Relaxed structures: Hf2VMoSi4

In Hf2VMoSi4, every Mo atom was replaced by Nb, Ta or W. Each began in the structure of Hf2VMoSi4, and the atoms and the lattice relaxed within its symmetry.

Hf2VNbSi4 (Pmmm), unstable to distortion according to a learned potential, relaxed in PBE (VASP):
{"group": "Pmmm", "cell": {"a": 3.686, "b": 4.596, "c": 7.561}, "sites": [["Hf", "1d", 0.5, 0, 0.5], ["Hf", "1g", 0, 0.5, 0.5], ["Nb", "1e", 0, 0.5, 0], ["Si", "2q", 0, 0, 0.2319], ["Si", "2t", 0.5, 0.5, 0.2405], ["V", "1b", 0.5, 0, 0]]}
